Relaxed structures: LiO

Biaxial strain was applied to LiO in the (001) plane. Positive strain is tensile. The atoms and the rest of the lattice relaxed, so that the only stress is the imposed one.

LiO (P42/mnm), relaxed in LDA (GPAW):
{"group": "P4_2/mnm", "cell": {"a": 4.684, "c": 3.442}, "sites": [["Li", "4f", 0.2329, 0.2329, 0], ["O", "4g", 0.1123, 0.1123, 0.5]]}

LiO (P42/mnm), relaxed in PBEsol+D3(BJ) (SIESTA) (doubtful: it relaxed to a cell whose proportions differ from the given one's by over 8%):
{"group": "P4_2/mnm", "cell": {"a": 4.551, "c": 3.567}, "sites": [["Li", "4f", 0.2245, 0.2245, 0], ["O", "4g", 0.1181, 0.1181, 0.5]]}

LiO (P42/mnm), -1% biaxial strain in the (001) plane, relaxed in HSE06 (VASP):
{"group": "P4_2/mnm", "cell": {"a": 4.724, "c": 3.437}, "sites": [["Li", "4f", 0.2355, 0.2355, 0], ["O", "4g", 0.1115, 0.1115, 0.5]]}

LiO (P42/mnm), -1% biaxial strain in the (001) plane, relaxed in PBEsol (VASP):
{"group": "P4_2/mnm", "cell": {"a": 4.681, "c": 3.483}, "sites": [["Li", "4f", 0.2327, 0.2327, 0], ["O", "4g", 0.1141, 0.1141, 0.5]]}

LiO (P42/mnm), -1% biaxial strain in the (001) plane, relaxed in r2SCAN (VASP):
{"group": "P4_2/mnm", "cell": {"a": 4.653, "c": 3.478}, "sites": [["Li", "4f", 0.2328, 0.2328, 0], ["O", "4g", 0.1156, 0.1156, 0.5]]}

LiO (P42/mnm), -1% biaxial strain in the (001) plane, relaxed in LDA (GPAW):
{"group": "P4_2/mnm", "cell": {"a": 4.634, "c": 3.472}, "sites": [["Li", "4f", 0.2307, 0.2307, 0], ["O", "4g", 0.1136, 0.1136, 0.5]]}

LiO (P42/mnm), -1% biaxial strain in the (001) plane, relaxed in PBEsol+D3(BJ) (SIESTA) (doubtful: it relaxed to a cell whose proportions differ from the given one's by over 8%):
{"group": "P4_2/mnm", "cell": {"a": 4.502, "c": 3.592}, "sites": [["Li", "4f", 0.2223, 0.2223, 0], ["O", "4g", 0.1195, 0.1195, 0.5]]}

LiO (P42/mnm), -2% biaxial strain in the (001) plane, relaxed in HSE06 (VASP):
{"group": "P4_2/mnm", "cell": {"a": 4.676, "c": 3.463}, "sites": [["Li", "4f", 0.2336, 0.2336, 0], ["O", "4g", 0.1127, 0.1127, 0.5]]}

LiO (P42/mnm), -2% biaxial strain in the (001) plane, relaxed in PBEsol (VASP):
{"group": "P4_2/mnm", "cell": {"a": 4.634, "c": 3.51}, "sites": [["Li", "4f", 0.2308, 0.2308, 0], ["O", "4g", 0.1153, 0.1153, 0.5]]}

LiO (P42/mnm), -2% biaxial strain in the (001) plane, relaxed in r2SCAN (VASP):
{"group": "P4_2/mnm", "cell": {"a": 4.606, "c": 3.504}, "sites": [["Li", "4f", 0.2309, 0.2309, 0], ["O", "4g", 0.1169, 0.1169, 0.5]]}

LiO (P42/mnm), -2% biaxial strain in the (001) plane, relaxed in LDA (GPAW):
{"group": "P4_2/mnm", "cell": {"a": 4.587, "c": 3.5}, "sites": [["Li", "4f", 0.2286, 0.2286, 0], ["O", "4g", 0.1148, 0.1148, 0.5]]}

LiO (P42/mnm), -2% biaxial strain in the (001) plane, relaxed in PBEsol+D3(BJ) (SIESTA) (doubtful: it relaxed to a cell whose proportions differ from the given one's by over 8%):
{"group": "P4_2/mnm", "cell": {"a": 4.456, "c": 3.614}, "sites": [["Li", "4f", 0.2204, 0.2204, 0], ["O", "4g", 0.1208, 0.1208, 0.5]]}

LiO (P42/mnm), -3% biaxial strain in the (001) plane, relaxed in HSE06 (VASP):
{"group": "P4_2/mnm", "cell": {"a": 4.629, "c": 3.488}, "sites": [["Li", "4f", 0.2316, 0.2316, 0], ["O", "4g", 0.1139, 0.1139, 0.5]]}

LiO (P42/mnm), -3% biaxial strain in the (001) plane, relaxed in PBEsol (VASP):
{"group": "P4_2/mnm", "cell": {"a": 4.587, "c": 3.536}, "sites": [["Li", "4f", 0.2288, 0.2288, 0], ["O", "4g", 0.1166, 0.1166, 0.5]]}

LiO (P42/mnm), -3% biaxial strain in the (001) plane, relaxed in r2SCAN (VASP):
{"group": "P4_2/mnm", "cell": {"a": 4.559, "c": 3.529}, "sites": [["Li", "4f", 0.23, 0.23, 0], ["O", "4g", 0.1181, 0.1181, 0.5]]}

LiO (P42/mnm), -3% biaxial strain in the (001) plane, relaxed in LDA (GPAW):
{"group": "P4_2/mnm", "cell": {"a": 4.54, "c": 3.526}, "sites": [["Li", "4f", 0.2267, 0.2267, 0], ["O", "4g", 0.1161, 0.1161, 0.5]]}

LiO (P42/mnm), -3% biaxial strain in the (001) plane, relaxed in PBEsol+D3(BJ) (SIESTA) (doubtful: it relaxed to a cell whose proportions differ from the given one's by over 8%):
{"group": "P4_2/mnm", "cell": {"a": 4.411, "c": 3.635}, "sites": [["Li", "4f", 0.2185, 0.2185, 0], ["O", "4g", 0.1222, 0.1222, 0.5]]}

LiO (P42/mnm), -3% biaxial strain in the (001) plane, other dimensions held, relaxed in HSE06 (VASP):
{"group": "P4_2/mnm", "cell": {"a": 4.629, "c": 3.411}, "sites": [["Li", "4f", 0.2334, 0.2334, 0], ["O", "4g", 0.1135, 0.1135, 0.5]]}

LiO (P42/mnm), -3% biaxial strain in the (001) plane, other dimensions held, relaxed in PBEsol (VASP):
{"group": "P4_2/mnm", "cell": {"a": 4.587, "c": 3.457}, "sites": [["Li", "4f", 0.2305, 0.2305, 0], ["O", "4g", 0.1162, 0.1162, 0.5]]}

LiO (P42/mnm), -3% biaxial strain in the (001) plane, other dimensions held, relaxed in r2SCAN (VASP):
{"group": "P4_2/mnm", "cell": {"a": 4.559, "c": 3.448}, "sites": [["Li", "4f", 0.2314, 0.2314, 0], ["O", "4g", 0.1177, 0.1177, 0.5]]}

LiO (P42/mnm), -3% biaxial strain in the (001) plane, other dimensions held, relaxed in LDA (GPAW):
{"group": "P4_2/mnm", "cell": {"a": 4.54, "c": 3.445}, "sites": [["Li", "4f", 0.2285, 0.2285, 0], ["O", "4g", 0.1157, 0.1157, 0.5]]}

LiO (P42/mnm), -3% biaxial strain in the (001) plane, other dimensions held, relaxed in PBEsol+D3(BJ) (SIESTA) (doubtful: it relaxed to a cell whose proportions differ from the given one's by over 8%):
{"group": "P4_2/mnm", "cell": {"a": 4.411, "c": 3.57}, "sites": [["Li", "4f", 0.2196, 0.2196, 0], ["O", "4g", 0.1218, 0.1218, 0.5]]}
